Relaxed structures: In3GaSe3S

Biaxial strain was applied to In3GaSe3S in the (0001) plane. Positive strain is tensile. Indices refer to the conventional cell of the ordered crystal (P3m1). The atoms and the rest of the lattice relaxed, so that the only stress is the imposed one.

In3GaSe3S (P3m1), -2% biaxial strain in the (0001) plane, relaxed in r2SCAN+D3(BJ):
{"group": "P3m1", "cell": {"a": 3.834, "c": 16.831}, "sites": [["Ga", "1a", 0, 0, 0.83], ["In", "1a", 0, 0, 0.6749], ["In", "1c", "2/3", "1/3", 0.1711], ["In", "1c", "2/3", "1/3", 0.3364], ["S", "1a", 0, 0, 0.407], ["Se", "1a", 0, 0, 0.0898], ["Se", "1c", "2/3", "1/3", 0.5938], ["Se", "1c", "2/3", "1/3", 0.8969]]}

In3GaSe3S (P3m1), -2% biaxial strain in the (0001) plane, relaxed in rVV10:
{"group": "P3m1", "cell": {"a": 3.92, "c": 16.786}, "sites": [["Ga", "1a", 0, 0, 0.8314], ["In", "1a", 0, 0, 0.673], ["In", "1c", "2/3", "1/3", 0.1697], ["In", "1c", "2/3", "1/3", 0.3383], ["S", "1a", 0, 0, 0.4098], ["Se", "1a", 0, 0, 0.0868], ["Se", "1c", "2/3", "1/3", 0.5905], ["Se", "1c", "2/3", "1/3", 0.9004]]}

In3GaSe3S (P3m1), -1% biaxial strain in the (0001) plane, relaxed in r2SCAN+D3(BJ):
{"group": "P3m1", "cell": {"a": 3.873, "c": 16.731}, "sites": [["Ga", "1a", 0, 0, 0.8304], ["In", "1a", 0, 0, 0.6743], ["In", "1c", "2/3", "1/3", 0.1707], ["In", "1c", "2/3", "1/3", 0.3371], ["S", "1a", 0, 0, 0.4067], ["Se", "1a", 0, 0, 0.0901], ["Se", "1c", "2/3", "1/3", 0.5941], ["Se", "1c", "2/3", "1/3", 0.8967]]}

In3GaSe3S (P3m1), -1% biaxial strain in the (0001) plane, relaxed in rVV10:
{"group": "P3m1", "cell": {"a": 3.96, "c": 16.679}, "sites": [["Ga", "1a", 0, 0, 0.8319], ["In", "1a", 0, 0, 0.6723], ["In", "1c", "2/3", "1/3", 0.1692], ["In", "1c", "2/3", "1/3", 0.339], ["S", "1a", 0, 0, 0.4096], ["Se", "1a", 0, 0, 0.0871], ["Se", "1c", "2/3", "1/3", 0.5906], ["Se", "1c", "2/3", "1/3", 0.9003]]}

In3GaSe3S (P3m1), +1% biaxial strain in the (0001) plane, relaxed in r2SCAN+D3(BJ):
{"group": "P3m1", "cell": {"a": 3.951, "c": 16.521}, "sites": [["Ga", "1a", 0, 0, 0.8312], ["In", "1a", 0, 0, 0.6729], ["In", "1c", "2/3", "1/3", 0.1697], ["In", "1c", "2/3", "1/3", 0.3385], ["S", "1a", 0, 0, 0.4061], ["Se", "1a", 0, 0, 0.0908], ["Se", "1c", "2/3", "1/3", 0.5944], ["Se", "1c", "2/3", "1/3", 0.8963]]}

In3GaSe3S (P3m1), +1% biaxial strain in the (0001) plane, relaxed in rVV10:
{"group": "P3m1", "cell": {"a": 4.04, "c": 16.442}, "sites": [["Ga", "1a", 0, 0, 0.833], ["In", "1a", 0, 0, 0.6708], ["In", "1c", "2/3", "1/3", 0.168], ["In", "1c", "2/3", "1/3", 0.3406], ["S", "1a", 0, 0, 0.4093], ["Se", "1a", 0, 0, 0.0875], ["Se", "1c", "2/3", "1/3", 0.5908], ["Se", "1c", "2/3", "1/3", 0.9001]]}

In3GaSe3S (P3m1), +2% biaxial strain in the (0001) plane, relaxed in r2SCAN+D3(BJ):
{"group": "P3m1", "cell": {"a": 3.99, "c": 16.408}, "sites": [["Ga", "1a", 0, 0, 0.8316], ["In", "1a", 0, 0, 0.6721], ["In", "1c", "2/3", "1/3", 0.1692], ["In", "1c", "2/3", "1/3", 0.3393], ["S", "1a", 0, 0, 0.4059], ["Se", "1a", 0, 0, 0.0912], ["Se", "1c", "2/3", "1/3", 0.5945], ["Se", "1c", "2/3", "1/3", 0.8961]]}

In3GaSe3S (P3m1), +2% biaxial strain in the (0001) plane, relaxed in rVV10:
{"group": "P3m1", "cell": {"a": 4.08, "c": 16.325}, "sites": [["Ga", "1a", 0, 0, 0.8335], ["In", "1a", 0, 0, 0.67], ["In", "1c", "2/3", "1/3", 0.1674], ["In", "1c", "2/3", "1/3", 0.3415], ["S", "1a", 0, 0, 0.4091], ["Se", "1a", 0, 0, 0.0877], ["Se", "1c", "2/3", "1/3", 0.5908], ["Se", "1c", "2/3", "1/3", 0.9]]}

In3GaSe3S (P3m1), +2% biaxial strain in the (0001) plane, other dimensions held, relaxed in r2SCAN+D3(BJ):
{"group": "P3m1", "cell": {"a": 3.99, "c": 16.634}, "sites": [["Ga", "1a", 0, 0, 0.8306], ["In", "1a", 0, 0, 0.673], ["In", "1c", "2/3", "1/3", 0.1702], ["In", "1c", "2/3", "1/3", 0.3383], ["S", "1a", 0, 0, 0.4043], ["Se", "1a", 0, 0, 0.093], ["Se", "1c", "2/3", "1/3", 0.5962], ["Se", "1c", "2/3", "1/3", 0.8944]]}

In3GaSe3S (P3m1), +2% biaxial strain in the (0001) plane, other dimensions held, relaxed in rVV10:
{"group": "P3m1", "cell": {"a": 4.08, "c": 16.555}, "sites": [["Ga", "1a", 0, 0, 0.8326], ["In", "1a", 0, 0, 0.6708], ["In", "1c", "2/3", "1/3", 0.1683], ["In", "1c", "2/3", "1/3", 0.3405], ["S", "1a", 0, 0, 0.4076], ["Se", "1a", 0, 0, 0.0894], ["Se", "1c", "2/3", "1/3", 0.5924], ["Se", "1c", "2/3", "1/3", 0.8985]]}
